Cubic Zr4PdPt3Ge4 from first principles

This crystal was derived from TiPtGe (F-43m) by replacing 25% of the Pt by Pd in an ordered pattern, then replacing Ti by Zr.

How was it computed?
The geometry is from HSE06 (our DFT code, 420 eV cutoff) under symmetry constraints. Values from r2SCAN (our DFT code) and the machine-learned potential PET-MAD-S 1.6 follow a separate relaxation.

Computing times, on virtual CPUs of a shared AMD EPYC server
Method | k-points | One run
HSE06 (our DFT code) | 4×4×4 | 2.6 min on 4 CPUs
r2SCAN (our DFT code) | 5×5×5 | 70 s on 1 CPU
OFR2 (VASP) | 5×5×5 | not given
rSCAN (GPAW) | 5×5×5 | not given
DD-r2SCANH (our DFT code) | 3×3×3 | 1.9 min on 2 CPUs
PET-MAD-S 1.6 | n/a | under 1 s on 1 CPU
PBEsol+DMFT (w2dynamics) | 6×6×6 | not given
One run is the wall time to compute the 12-atom cell from scratch, at fixed geometry with those k-points, plus any analysis of its bands, orbitals and charges, which differs between methods. One run of DD-r2SCANH (our DFT code) leaves out the run for its permittivity. Semilocal runs correct the energies, forces and stresses of HSE06 (our DFT code) for a coarse k-mesh, and a single run's time leaves them out. DMFT's k-points and times are for primitive cells, which can have fewer atoms, and one run covers its bands and all the iterations of its loop.

Spin-orbit coupling is left out of the properties listed below, though the crystal holds Pt.

What does the calculation predict?
Property | HSE06 | r2SCAN | PET-MAD-S 1.6
Band gap (eV) | 1.29 | 1.08 | n/a
Formation energy (eV/atom) | −1.144 | −1.060 | −1.023
Volume per atom (Å³) | 19.32 | 19.49 | 19.58
Bulk modulus (GPa) | n/a | n/a | 142
Harmonic-mean electron mass (m_e) | n/a | 0.923 | n/a
Harmonic-mean hole mass (m_e) | n/a | 0.39 | n/a

In HSE06 the gap is direct. Dynamical mean-field theory (PBEsol+DMFT in w2dynamics; U = 5.1 eV and J = 0.7 eV on Pd d) describes the paramagnet at 600 K. Such results depend on U and J, and a gap is typically 0.6 eV off. The paramagnet is an insulator, whose states are 1% Pd d just below the gap and 5% just above. It has a gap of about 0.9 eV and no large unscreened d moment.

What is known of its stability?
At 0 K, HSE06 finds no imaginary vibration at the zone centre.

Where are the atoms?
The crystal is cubic (P-43m). Its primitive cell in fractional coordinates:
a, b, c = 6.143, 6.143, 6.143 Å; α, β, γ = 90°, 90°, 90°
Zr 0.0008 0.9992 0.9992
Zr 0.0008 0.5008 0.5008
Zr 0.4992 0.9992 0.5008
Zr 0.4992 0.5008 0.9992
Ge 0.4997 0.5003 0.5003
Ge 0.4997 0.9997 0.9997
Ge 0.0003 0.5003 0.9997
Ge 0.0003 0.9997 0.5003
Pd 0.25 0.75 0.75
Pt 0.25 0.25 0.25
Pt 0.75 0.75 0.25
Pt 0.75 0.25 0.75